Relaxed structures: CuMnO2

In CuMnO2, one Mn atom in 9 was replaced by Mg or Cd. All runs used one cell of 36 atoms, in which the atoms and the lattice relaxed.

CuMnO2 (C2/m), spin-polarized, not the ground state, relaxed in PBEsol:
{"group": "C2/m", "cell": {"a": 5.545, "b": 2.872, "c": 5.832, "beta": 103.58}, "sites": [["Cu", "2d", 0, 0.5, 0.5], ["Mn", "2a", 0, 0, 0], ["O", "4i", 0.0958, 0.5, 0.8199]]}

Mg substituting for Mn in CuMnO2 (C2/m), 1 in 9, spin-polarized, not the ground state, relaxed in PBEsol:
{"group": "C2/m", "cell": {"a": 11.549, "b": 8.713, "c": 8.921, "beta": 117.11}, "sites": [["Cu", "2c", 0, 0, 0.5], ["Cu", "4h", 0, 0.3334, 0.5], ["Cu", "4i", 0.1664, 0.5, 0.831], ["Cu", "8j", 0.162, 0.1742, 0.8249], ["Mg", "2a", 0, 0, 0], ["Mn", "4g", 0, 0.3341, 0], ["Mn", "4i", 0.1676, 0.5, 0.3349], ["Mn", "8j", 0.1628, 0.1667, 0.3293], ["O", "4i", 0.0265, 0.5, 0.8741], ["O", "4i", 0.1386, 0, 0.4563], ["O", "4i", 0.1911, 0, 0.2064], ["O", "8j", 0.0234, 0.1774, 0.8675], ["O", "8j", 0.1425, 0.3328, 0.4616], ["O", "8j", 0.1956, 0.3342, 0.2105]]}

Cd substituting for Mn in CuMnO2 (C2/m), 1 in 9, spin-polarized, not the ground state, relaxed in PBEsol:
{"group": "C2/m", "cell": {"a": 11.548, "b": 8.846, "c": 9.018, "beta": 116.58}, "sites": [["Cd", "2a", 0, 0, 0], ["Cu", "2c", 0, 0, 0.5], ["Cu", "4h", 0, 0.3367, 0.5], ["Cu", "4i", 0.1519, 0.5, 0.8113], ["Cu", "8j", 0.1511, 0.1814, 0.8057], ["Mn", "4g", 0, 0.3384, 0], ["Mn", "4i", 0.171, 0.5, 0.3364], ["Mn", "8j", 0.168, 0.1681, 0.3341], ["O", "4i", 0.0209, 0.5, 0.8713], ["O", "4i", 0.1367, 0, 0.452], ["O", "4i", 0.2057, 0, 0.2242], ["O", "8j", 0.0144, 0.1922, 0.8518], ["O", "8j", 0.1453, 0.3343, 0.4641], ["O", "8j", 0.2026, 0.3336, 0.2187]]}
